Relaxed structures: LaAu2ZnAl

In LaAu2ZnAl, every Al atom was replaced by Si or Ge. Each began in the structure of LaAu2ZnAl, and the atoms and the lattice relaxed within its symmetry.

LaAu2ZnAl (I-4m2), relaxed in PBEsol (our DFT code):
{"group": "I-4m2", "cell": {"a": 4.196, "c": 11.626}, "sites": [["Al", "2c", 0, 0.5, 0.25], ["Au", "4e", 0, 0, 0.3812], ["La", "2a", 0, 0, 0], ["Zn", "2d", 0, 0.5, 0.75]]}

LaAu2ZnAl (I-4m2), relaxed in PBEsol+D3 (GPAW):
{"group": "I-4m2", "cell": {"a": 4.255, "c": 11.078}, "sites": [["Al", "2c", 0, 0.5, 0.25], ["Au", "4e", 0, 0, 0.3772], ["La", "2a", 0, 0, 0], ["Zn", "2d", 0, 0.5, 0.75]]}

LaAu2ZnAl (I-4m2), relaxed in MS-B86bl (VASP):
{"group": "I-4m2", "cell": {"a": 4.252, "c": 11.539}, "sites": [["Al", "2c", 0, 0.5, 0.25], ["Au", "4e", 0, 0, 0.38], ["La", "2a", 0, 0, 0], ["Zn", "2d", 0, 0.5, 0.75]]}

LaAu2ZnAl (I-4m2), relaxed in r2SCAN+SOC (our DFT code):
{"group": "I-4m2", "cell": {"a": 4.27, "c": 11.423}, "sites": [["Al", "2c", 0, 0.5, 0.25], ["Au", "4e", 0, 0, 0.3783], ["La", "2a", 0, 0, 0], ["Zn", "2d", 0, 0.5, 0.75]]}

LaAu2ZnSi (I-4m2), relaxed in PBEsol (our DFT code):
{"group": "I-4m2", "cell": {"a": 4.373, "c": 10.367}, "sites": [["Au", "4e", 0, 0, 0.3697], ["La", "2a", 0, 0, 0], ["Si", "2c", 0, 0.5, 0.25], ["Zn", "2d", 0, 0.5, 0.75]]}

LaAu2ZnSi (I-4m2), relaxed in PBEsol+D3 (GPAW):
{"group": "I-4m2", "cell": {"a": 4.353, "c": 10.297}, "sites": [["Au", "4e", 0, 0, 0.3694], ["La", "2a", 0, 0, 0], ["Si", "2c", 0, 0.5, 0.25], ["Zn", "2d", 0, 0.5, 0.75]]}

LaAu2ZnSi (I-4m2), relaxed in r2SCAN+SOC (our DFT code):
{"group": "I-4m2", "cell": {"a": 4.389, "c": 10.488}, "sites": [["Au", "4e", 0, 0, 0.3692], ["La", "2a", 0, 0, 0], ["Si", "2c", 0, 0.5, 0.25], ["Zn", "2d", 0, 0.5, 0.75]]}

LaAu2ZnGe (I-4m2), relaxed in PBEsol (our DFT code):
{"group": "I-4m2", "cell": {"a": 4.399, "c": 10.58}, "sites": [["Au", "4e", 0, 0, 0.3735], ["Ge", "2c", 0, 0.5, 0.25], ["La", "2a", 0, 0, 0], ["Zn", "2d", 0, 0.5, 0.75]]}

LaAu2ZnGe (I-4m2), relaxed in PBEsol+D3 (GPAW):
{"group": "I-4m2", "cell": {"a": 4.39, "c": 10.434}, "sites": [["Au", "4e", 0, 0, 0.3722], ["Ge", "2c", 0, 0.5, 0.25], ["La", "2a", 0, 0, 0], ["Zn", "2d", 0, 0.5, 0.75]]}

LaAu2ZnGe (I-4m2), relaxed in r2SCAN+SOC (our DFT code):
{"group": "I-4m2", "cell": {"a": 4.415, "c": 10.692}, "sites": [["Au", "4e", 0, 0, 0.3732], ["Ge", "2c", 0, 0.5, 0.25], ["La", "2a", 0, 0, 0], ["Zn", "2d", 0, 0.5, 0.75]]}

LaAu2ZnSi (I-4m2), held on the lattice of LaAu2ZnAl, relaxed in r2SCAN (our DFT code):
{"group": "I-4m2", "cell": {"a": 4.292, "c": 11.395}, "sites": [["Au", "4e", 0, 0, 0.3749], ["La", "2a", 0, 0, 0], ["Si", "2c", 0, 0.5, 0.25], ["Zn", "2d", 0, 0.5, 0.75]]}

LaAu2ZnSi (I-4m2), held on the lattice of LaAu2ZnAl, relaxed in PBEsol (our DFT code):
{"group": "I-4m2", "cell": {"a": 4.197, "c": 11.626}, "sites": [["Au", "4e", 0, 0, 0.3791], ["La", "2a", 0, 0, 0], ["Si", "2c", 0, 0.5, 0.25], ["Zn", "2d", 0, 0.5, 0.75]]}

LaAu2ZnSi (I-4m2), held on the lattice of LaAu2ZnAl, relaxed in PBEsol+D3 (GPAW):
{"group": "I-4m2", "cell": {"a": 4.255, "c": 11.078}, "sites": [["Au", "4e", 0, 0, 0.3746], ["La", "2a", 0, 0, 0], ["Si", "2c", 0, 0.5, 0.25], ["Zn", "2d", 0, 0.5, 0.75]]}

LaAu2ZnSi (I-4m2), held on the lattice of LaAu2ZnAl, relaxed in MS-B86bl (VASP):
{"group": "I-4m2", "cell": {"a": 4.253, "c": 11.53}, "sites": [["Au", "4e", 0, 0, 0.377], ["La", "2a", 0, 0, 0], ["Si", "2c", 0, 0.5, 0.25], ["Zn", "2d", 0, 0.5, 0.75]]}

LaAu2ZnSi (I-4m2), held on the lattice of LaAu2ZnAl, relaxed in r2SCAN+SOC (our DFT code):
{"group": "I-4m2", "cell": {"a": 4.271, "c": 11.42}, "sites": [["Au", "4e", 0, 0, 0.3754], ["La", "2a", 0, 0, 0], ["Si", "2c", 0, 0.5, 0.25], ["Zn", "2d", 0, 0.5, 0.75]]}
